Computed properties of InB3Sb4 (Cm)

This crystal was derived from InB3N4 (Cm; itself made from BN by substitution) by replacing N by Sb.

How was it computed?
We optimised the atoms and lattice with plane-wave r2SCAN in our DFT code, keeping the symmetry. For comparison we relaxed it with PBEsol (our DFT code), the machine-learned potential MACE-MPA-0 and the hybrid HISS (our DFT code).

Computing times, on virtual CPUs of a shared AMD EPYC server
Method | k-points | One run
r2SCAN (our DFT code) | 11×11×5 | 3.6 min on 1 CPU
PBEsol (our DFT code) | 11×11×5 | 2.3 min on 1 CPU
r2SCAN+rVV10 (VASP) | 11×11×5 | not given
OFR2 (VASP) | 11×11×5 | not given
HSE06 (our DFT code) | 10×10×5 | 2.1 min on 12 CPUs
HISS (our DFT code) | 10×10×5 | 95 s on 12 CPUs
MACE-MPA-0 | n/a | under 1 s on 1 CPU
One run is the wall time to compute the 8-atom cell from scratch, at fixed geometry with those k-points, plus any analysis of its bands, orbitals and charges, which differs between methods.

HISS is a doubly range-separated hybrid on PBE, with exact exchange only at middle range. The density of states is a broadened average over interpolated bands, and can be 20% or more from the value at the Fermi level itself.

Where are the atoms?
{"space_group": "Cm (No. 8)", "abc_angstrom": [13.095, 3.89, 6.95], "angles": [90, 99.36, 90], "sites": [["B", "2a", 0.0071, 0, 0.017], ["B", "2a", 0.4936, 0, 0.4859], ["B", "2a", 0.7473, 0, 0.2502], ["Sb", "2a", 0.4654, 0, 0.8227], ["Sb", "2a", 0.9283, 0, 0.3113], ["Sb", "2a", 0.1842, 0, 0.0953], ["Sb", "2a", 0.6694, 0, 0.5145], ["In", "2a", 0.2548, 0, 0.7533]]}

What does the calculation predict?
Property | r2SCAN | PBEsol | MACE-MPA-0 | HISS
Formation energy (eV/atom) | 0.398 | 0.458 | 0.409 | n/a
Volume per atom (Å³) | 21.83 | 21.32 | 21.91 | 21.24
Bulk modulus (GPa) | n/a | n/a | 83 | n/a
Density of states at E_F (states/eV per atom) | 0.08 | 0.14 | n/a | n/a
Highest phonon at Γ (cm⁻¹) | 574 | 571 | 466 | n/a

It has no band gap in r2SCAN.

What is known of its stability?
At 0 K, r2SCAN finds no imaginary vibration at the zone centre. In r2SCAN it is unstable against its elements.